Relaxed structures: TaWS3Te

In a sheet of TaWS3Te, one Te atom in 6 was replaced by Br, Sb or Bi. All runs used one cell of 36 atoms, in which the atoms and the in-plane lattice relaxed.

A sheet of TaWS3Te, relaxed in r2SCAN:
36
Lattice="-5.8369 9.7619 0 -5.8369 -9.7619 0 0 0 16.654" pbc="T T F"
Te -7.727 -6.508 6.528
Te -7.727 -3.254 6.528
Te -7.727 0 6.528
Te -1.89 0 6.528
Te -7.727 3.254 6.528
Te -7.727 6.508 6.528
S -4.872 -8.135 7.052
S -4.872 -4.881 7.052
S -4.872 -1.627 7.052
S -4.872 1.627 7.052
S -4.872 4.881 7.052
S -4.872 8.135 7.052
W -5.805 -6.508 8.555
Ta -2.982 -4.881 8.597
W -5.805 -3.254 8.555
Ta -8.818 -1.627 8.597
Ta -2.982 -1.627 8.597
W -11.642 0 8.555
W -5.805 0 8.555
Ta -8.818 1.627 8.597
Ta -2.982 1.627 8.597
W -5.805 3.254 8.555
Ta -2.982 4.881 8.597
W -5.805 6.508 8.555
S -7.763 -6.508 10.042
S -7.763 -3.254 10.042
S -7.763 0 10.042
S -1.927 0 10.042
S -7.763 3.254 10.042
S -7.763 6.508 10.042
S -4.9 -8.135 10.115
S -4.9 -4.881 10.115
S -4.9 -1.627 10.115
S -4.9 1.627 10.115
S -4.9 4.881 10.115
S -4.9 8.135 10.115

A sheet of TaWS3Te, relaxed in PBEsol:
36
Lattice="-5.7487 9.6165 0 -5.7487 -9.6165 0 0 0 16.654" pbc="T T F"
Te -7.611 -6.411 6.517
Te -7.611 -3.205 6.517
Te -7.611 0 6.517
Te -1.863 0 6.517
Te -7.611 3.205 6.517
Te -7.611 6.411 6.517
S -4.797 -8.014 7.034
S -4.797 -4.808 7.034
S -4.797 -1.603 7.034
S -4.797 1.603 7.034
S -4.797 4.808 7.034
S -4.797 8.014 7.034
W -5.723 -6.411 8.551
Ta -2.931 -4.808 8.596
W -5.723 -3.206 8.551
Ta -8.68 -1.603 8.596
Ta -2.931 -1.603 8.596
W -11.471 0 8.551
W -5.723 0 8.551
Ta -8.68 1.603 8.596
Ta -2.931 1.603 8.596
W -5.723 3.206 8.551
Ta -2.931 4.808 8.596
W -5.723 6.411 8.551
S -4.826 -8.014 10.12
S -7.647 -6.411 10.07
S -4.826 -4.808 10.12
S -7.647 -3.205 10.07
S -4.826 -1.603 10.12
S -7.647 0 10.07
S -1.898 0 10.07
S -4.826 1.603 10.12
S -7.647 3.205 10.07
S -4.826 4.808 10.12
S -7.647 6.411 10.07
S -4.826 8.014 10.12

A sheet of TaWS3Te, relaxed in r2SCAN+D3(BJ):
36
Lattice="-5.8097 9.7132 0 -5.8097 -9.7132 0 0 0 16.654" pbc="T T F"
Te -7.692 -6.475 6.522
Te -7.692 -3.238 6.522
Te -7.692 0 6.522
Te -1.882 0 6.522
Te -7.692 3.238 6.522
Te -7.692 6.475 6.522
S -4.848 -8.094 7.047
S -4.848 -4.857 7.047
S -4.848 -1.619 7.047
S -4.848 1.619 7.047
S -4.848 4.857 7.047
S -4.848 8.094 7.047
W -5.779 -6.475 8.553
Ta -2.967 -4.857 8.597
W -5.779 -3.238 8.553
Ta -8.777 -1.619 8.597
Ta -2.967 -1.619 8.597
W -11.588 0 8.553
W -5.779 0 8.553
Ta -8.777 1.619 8.597
Ta -2.967 1.619 8.597
W -5.779 3.238 8.553
Ta -2.967 4.857 8.597
W -5.779 6.475 8.553
S -4.877 -8.094 10.118
S -7.728 -6.475 10.051
S -4.877 -4.857 10.118
S -7.728 -3.238 10.051
S -4.877 -1.619 10.118
S -7.728 0 10.051
S -1.918 0 10.051
S -4.877 1.619 10.118
S -7.728 3.238 10.051
S -4.877 4.857 10.118
S -7.728 6.475 10.051
S -4.877 8.094 10.118

Br substituting for Te in a sheet of TaWS3Te, 1 in 6, relaxed in r2SCAN:
36
Lattice="-5.8015 9.8475 0 -5.8015 -9.8475 0 0 0 16.654" pbc="T T F"
Te -1.889 -3.165 6.512
Te -1.871 0 6.487
Te -1.889 3.165 6.512
Te -7.704 -3.332 6.587
Te -7.704 3.332 6.587
Br -7.698 0 6.805
S -4.855 -4.911 7.032
S -10.596 -1.63 7.041
S -4.888 -1.62 7.05
S -10.596 1.63 7.041
S -4.888 1.62 7.05
S -4.855 4.911 7.032
W -5.766 -6.596 8.531
W -5.783 -3.292 8.547
W -5.783 3.292 8.547
W -5.766 6.596 8.531
Ta -2.94 -4.811 8.551
Ta -8.712 -1.678 8.59
Ta -3.011 -1.568 8.605
W -11.535 0 8.551
W -5.773 0 8.582
Ta -3.011 1.568 8.605
Ta -8.712 1.678 8.59
Ta -2.94 4.811 8.551
S -7.736 -3.356 10.015
S -1.902 -3.209 10.028
S -7.722 0 10.038
S -1.902 3.209 10.028
S -7.736 3.356 10.015
S -4.849 -8.197 10.095
S -4.868 -4.94 10.071
S -4.889 -1.649 10.142
S -1.88 0 10.067
S -4.889 1.649 10.142
S -4.868 4.94 10.071
S -4.849 8.197 10.095

Br substituting for Te in a sheet of TaWS3Te, 1 in 6, relaxed in PBEsol:
36
Lattice="-5.7252 9.7086 0 -5.7252 -9.7086 0 0 0 16.654" pbc="T T F"
Te -1.865 -3.14 6.507
Te -1.848 0 6.487
Te -1.865 3.14 6.507
Te -7.6 -3.29 6.572
Te -7.6 3.29 6.572
Br -7.6 0 6.819
S -4.789 -4.84 7.021
S -10.462 -1.611 7.026
S -4.823 -1.601 7.035
S -10.462 1.611 7.026
S -4.823 1.601 7.035
S -4.789 4.84 7.021
W -5.692 -6.497 8.529
W -5.711 -3.245 8.547
W -11.395 0 8.546
W -5.711 3.245 8.547
W -5.692 6.497 8.529
Ta -2.905 -4.753 8.56
Ta -8.593 -1.665 8.585
Ta -2.959 -1.561 8.597
W -5.707 0 8.575
Ta -2.959 1.561 8.597
Ta -8.593 1.665 8.585
Ta -2.905 4.753 8.56
S -7.628 -3.307 10.04
S -1.873 -3.171 10.049
S -1.873 3.171 10.049
S -7.628 3.307 10.04
S -4.787 -8.084 10.093
S -4.802 -4.87 10.086
S -4.823 -1.622 10.139
S -7.627 0 10.051
S -1.859 0 10.076
S -4.823 1.622 10.139
S -4.802 4.87 10.086
S -4.787 8.084 10.093

Br substituting for Te in a sheet of TaWS3Te, 1 in 6, relaxed in r2SCAN+D3(BJ):
36
Lattice="-5.7792 9.8035 0 -5.7792 -9.8035 0 0 0 16.654" pbc="T T F"
Te -1.882 -3.152 6.509
Te -1.866 0 6.484
Te -1.882 3.152 6.509
Te -7.673 -3.319 6.582
Te -7.673 3.319 6.582
Br -7.671 0 6.804
S -4.834 -4.89 7.029
S -10.555 -1.623 7.037
S -4.87 -1.613 7.046
S -10.555 1.623 7.037
S -4.87 1.613 7.046
S -4.834 4.89 7.029
W -5.745 -6.566 8.53
W -5.761 -3.277 8.547
W -11.493 0 8.55
W -5.761 3.277 8.547
W -5.745 6.566 8.53
Ta -2.927 -4.791 8.552
Ta -8.678 -1.673 8.589
Ta -2.999 -1.564 8.605
W -5.754 0 8.582
Ta -2.999 1.564 8.605
Ta -8.678 1.673 8.589
Ta -2.927 4.791 8.552
S -7.704 -3.341 10.022
S -1.893 -3.196 10.034
S -7.696 0 10.043
S -1.893 3.196 10.034
S -7.704 3.341 10.022
S -4.83 -8.161 10.096
S -4.847 -4.919 10.075
S -4.87 -1.641 10.144
S -1.875 0 10.071
S -4.87 1.641 10.144
S -4.847 4.919 10.075
S -4.83 8.161 10.096

Sb substituting for Te in a sheet of TaWS3Te, 1 in 6, relaxed in r2SCAN:
36
Lattice="-5.8347 9.7708 0 -5.8347 -9.7708 0 0 0 16.654" pbc="T T F"
Sb -7.655 0 6.441
Te -7.741 -6.549 6.541
Te -7.742 -3.119 6.544
Te -1.902 0 6.527
Te -7.742 3.119 6.544
Te -7.741 6.549 6.541
S -4.879 -4.883 7.022
S -4.879 4.883 7.022
S -10.712 -1.597 7.056
S -4.869 -1.606 7.079
S -10.712 1.597 7.056
S -4.869 1.606 7.079
W -5.818 -6.514 8.535
Ta -2.925 -4.892 8.531
W -5.818 -3.256 8.544
W -5.818 3.256 8.544
Ta -2.925 4.892 8.531
W -5.818 6.514 8.535
Ta -2.989 -1.551 8.627
Ta -8.853 -1.517 8.631
W -11.634 0 8.581
W -5.755 0 8.611
Ta -8.853 1.517 8.631
Ta -2.989 1.551 8.627
S -7.769 -6.512 10.015
S -4.881 -4.888 10.047
S -7.776 -3.24 10.004
S -7.776 3.24 10.004
S -4.881 4.888 10.047
S -7.769 6.512 10.015
S -4.923 -8.11 10.139
S -4.888 -1.679 10.147
S -7.717 0 10.122
S -1.895 0 10.121
S -4.888 1.679 10.147
S -4.923 8.11 10.139

Sb substituting for Te in a sheet of TaWS3Te, 1 in 6, relaxed in PBEsol:
36
Lattice="-5.7304 9.6025 0 -5.7304 -9.6025 0 0 0 16.654" pbc="T T F"
Sb -7.536 0 6.39
Te -7.6 -6.462 6.51
Te -7.603 -3.099 6.525
Te -1.855 0 6.508
Te -7.603 3.099 6.525
Te -7.6 6.462 6.51
S -4.798 -4.789 7.01
S -10.492 -1.566 7.043
S -10.492 1.566 7.043
S -4.798 4.789 7.01
S -4.808 -1.56 7.066
S -4.808 1.56 7.066
W -5.714 -6.414 8.53
Ta -2.875 -4.781 8.528
W -5.741 -3.187 8.546
W -5.741 3.187 8.546
Ta -2.875 4.781 8.528
W -5.714 6.414 8.53
Ta -8.636 -1.507 8.627
Ta -2.945 -1.542 8.621
W -11.423 0 8.575
W -5.713 0 8.63
Ta -8.636 1.507 8.627
Ta -2.945 1.542 8.621
S -7.642 -3.209 10.043
S -7.642 3.209 10.043
S -4.81 -7.974 10.135
S -7.622 -6.409 10.05
S -4.79 -4.801 10.052
S -1.865 0 10.125
S -4.79 4.801 10.052
S -7.622 6.409 10.05
S -4.81 7.974 10.135
S -4.808 -1.631 10.166
S -7.602 0 10.191
S -4.808 1.631 10.166

Sb substituting for Te in a sheet of TaWS3Te, 1 in 6, relaxed in r2SCAN+D3(BJ):
36
Lattice="-5.809 9.7192 0 -5.809 -9.7192 0 0 0 16.654" pbc="T T F"
Sb -7.628 0 6.433
Te -7.706 -6.523 6.531
Te -7.707 -3.111 6.538
Te -1.893 0 6.519
Te -7.707 3.111 6.538
Te -7.706 6.523 6.531
S -4.857 -4.857 7.018
S -4.857 4.857 7.018
S -10.659 -1.588 7.053
S -4.851 -1.595 7.076
S -10.659 1.588 7.053
S -4.851 1.595 7.076
W -5.793 -6.483 8.534
Ta -2.912 -4.859 8.53
W -5.797 -3.239 8.544
W -5.797 3.239 8.544
Ta -2.912 4.859 8.53
W -5.793 6.483 8.534
Ta -8.805 -1.512 8.629
Ta -2.979 -1.545 8.629
W -11.584 0 8.58
W -5.739 0 8.613
Ta -8.805 1.512 8.629
Ta -2.979 1.545 8.629
S -7.733 -6.479 10.025
S -4.858 -4.864 10.049
S -7.742 -3.229 10.011
S -7.742 3.229 10.011
S -4.858 4.864 10.049
S -7.733 6.479 10.025
S -4.896 -8.069 10.139
S -7.688 0 10.135
S -1.889 0 10.126
S -4.896 8.069 10.139
S -4.868 -1.668 10.153
S -4.868 1.668 10.153

Bi substituting for Te in a sheet of TaWS3Te, 1 in 6, relaxed in r2SCAN:
36
Lattice="-5.8246 9.7873 0 -5.8246 -9.7873 0 0 0 16.654" pbc="T T F"
Bi -7.65 0 6.309
Te -7.73 -6.571 6.546
Te -7.73 -3.148 6.544
Te -1.9 0 6.534
Te -7.73 3.148 6.544
Te -7.73 6.571 6.546
S -4.875 -4.884 7.027
S -4.875 4.884 7.027
S -10.687 -1.598 7.058
S -4.87 -1.602 7.09
S -10.687 1.598 7.058
S -4.87 1.602 7.09
W -5.805 -6.527 8.536
Ta -2.922 -4.89 8.532
W -5.824 -3.255 8.549
W -5.824 3.255 8.549
Ta -2.922 4.89 8.532
W -5.805 6.527 8.536
Ta -2.983 -1.551 8.633
Ta -8.818 -1.524 8.627
W -11.609 0 8.582
W -5.746 0 8.629
Ta -8.818 1.524 8.627
Ta -2.983 1.551 8.633
S -7.753 -6.526 10.021
S -4.876 -4.892 10.047
S -7.77 -3.253 10.009
S -7.77 3.253 10.009
S -4.876 4.892 10.047
S -7.753 6.526 10.021
S -4.901 -8.122 10.133
S -7.707 0 10.124
S -1.885 0 10.124
S -4.901 8.122 10.133
S -4.879 -1.68 10.158
S -4.879 1.68 10.158

Bi substituting for Te in a sheet of TaWS3Te, 1 in 6, relaxed in PBEsol:
36
Lattice="-5.688 9.5948 0 -5.688 -9.5948 0 0 0 16.654" pbc="T T F"
Bi -7.469 0 6.236
Te -7.546 -3.125 6.512
Te -1.858 -3.126 6.5
Te -1.835 0 6.502
Te -7.546 3.125 6.512
Te -1.858 3.126 6.5
S -4.766 -4.777 7.008
S -10.39 -1.556 7.039
S -10.39 1.556 7.039
S -4.766 4.777 7.008
S -4.797 -1.554 7.074
S -4.797 1.554 7.074
W -5.667 -6.417 8.525
Ta -2.852 -4.763 8.53
Ta -2.852 4.763 8.53
W -5.667 6.417 8.525
W -5.723 -3.18 8.551
Ta -8.53 -1.521 8.634
Ta -2.924 -1.541 8.616
W -11.324 0 8.573
Ta -8.53 1.521 8.634
Ta -2.924 1.541 8.616
W -5.723 3.18 8.551
W -5.726 0 8.656
S -4.755 -7.968 10.136
S -7.561 -6.414 10.064
S -4.76 -4.796 10.056
S -7.594 -3.22 10.076
S -1.847 0 10.126
S -7.594 3.22 10.076
S -4.76 4.796 10.056
S -7.561 6.414 10.064
S -4.755 7.968 10.136
S -4.778 -1.619 10.176
S -7.565 0 10.244
S -4.778 1.619 10.176

Bi substituting for Te in a sheet of TaWS3Te, 1 in 6, relaxed in r2SCAN+D3(BJ):
36
Lattice="-5.7856 9.7217 0 -5.7856 -9.7217 0 0 0 16.654" pbc="T T F"
Bi -7.608 0 6.279
Te -1.891 -3.178 6.527
Te -7.677 -3.14 6.531
Te -1.883 0 6.519
Te -7.677 3.14 6.531
Te -1.891 3.178 6.527
S -4.844 -4.846 7.021
S -4.844 4.846 7.021
S -10.598 -1.584 7.055
S -4.852 -1.582 7.089
S -10.598 1.584 7.055
S -4.852 1.582 7.089
W -5.765 -6.489 8.532
Ta -2.903 -4.843 8.528
Ta -2.903 4.843 8.528
W -5.765 6.489 8.532
W -5.798 -3.229 8.55
Ta -8.729 -1.52 8.627
Ta -2.971 -1.545 8.633
W -11.526 0 8.58
W -5.739 0 8.642
Ta -8.729 1.52 8.627
Ta -2.971 1.545 8.633
W -5.798 3.229 8.55
S -7.697 -6.488 10.035
S -4.841 -4.859 10.048
S -7.722 -3.244 10.026
S -7.722 3.244 10.026
S -4.841 4.859 10.048
S -7.697 6.488 10.035
S -4.854 -8.069 10.133
S -1.873 0 10.127
S -4.854 8.069 10.133
S -4.85 -1.661 10.171
S -7.669 0 10.165
S -4.85 1.661 10.171
